Relaxed structures: TiNiSi4

Films of TiNiSi4 with (11-20) faces were cut to different thicknesses. Each has the bulk's composition, and bare surfaces. Indices refer to the conventional cell of the ordered crystal (R-3m). The in-plane lattice was held at the bulk's, and all atoms relaxed.

The (11-20) surface of TiNiSi4 (R-3m), 3.6 Å film, relaxed in PBEsol (Quantum ESPRESSO):
12
Lattice="7.8363 0.0006 0 -1.692 6.0749 0 0 0 14.8208" pbc="T T F"
Ni 3.918 0 6.355
Si 4.146 2.305 6.539
Si 1.998 3.77 6.539
Si 6.046 0.647 6.582
Si 0.099 5.428 6.582
Ti -0.846 3.037 6.707
Ti 0 0 8.114
Si 0.945 2.391 8.238
Si 5.2 3.685 8.238
Si 2.844 0.733 8.282
Si 3.3 5.343 8.282
Ni 3.072 3.038 8.466

The (11-20) surface of TiNiSi4 (R-3m), 5.5 Å film, relaxed in PBEsol (Quantum ESPRESSO):
18
Lattice="7.8363 0.0006 0 -1.692 6.0749 0 0 0 16.6416" pbc="T T F"
Si 4.359 2.306 6.438
Si 1.785 3.77 6.438
Ni 3.918 0 6.586
Si 6.084 0.625 6.559
Ti -0.846 3.037 6.613
Si 0.06 5.45 6.559
Ti 0 0 8.321
Si 2.673 0.781 8.321
Si 0.884 2.461 8.321
Ni 3.072 3.038 8.321
Si 5.26 3.614 8.321
Si 3.471 5.294 8.321
Ti -0.846 3.037 10.029
Ni 3.918 0 10.056
Si 6.084 0.625 10.083
Si 0.06 5.45 10.083
Si 4.359 2.306 10.203
Si 1.785 3.77 10.203

The (11-20) surface of TiNiSi4 (R-3m), 7.3 Å film, relaxed in PBEsol (Quantum ESPRESSO):
24
Lattice="7.8363 0.0006 0 -1.692 6.0749 0 0 0 18.4625" pbc="T T F"
Ni 3.918 0 6.516
Si 6.07 0.696 6.482
Si 4.234 2.345 6.496
Si 1.911 3.731 6.496
Si 0.074 5.38 6.482
Ti -0.846 3.037 6.722
Ti 0 0 8.242
Si 2.627 0.759 8.21
Si 3.517 5.316 8.21
Si 0.894 2.453 8.367
Si 5.25 3.622 8.367
Ni 3.072 3.038 8.498
Ni 3.918 0 9.964
Si 6.096 0.585 10.096
Si 0.048 5.491 10.096
Ti -0.846 3.037 10.22
Si 4.363 2.279 10.252
Si 1.781 3.797 10.252
Ti 0 0 11.741
Ni 3.072 3.038 11.947
Si 2.757 0.693 11.966
Si 0.92 2.342 11.98
Si 5.224 3.733 11.98
Si 3.388 5.382 11.966
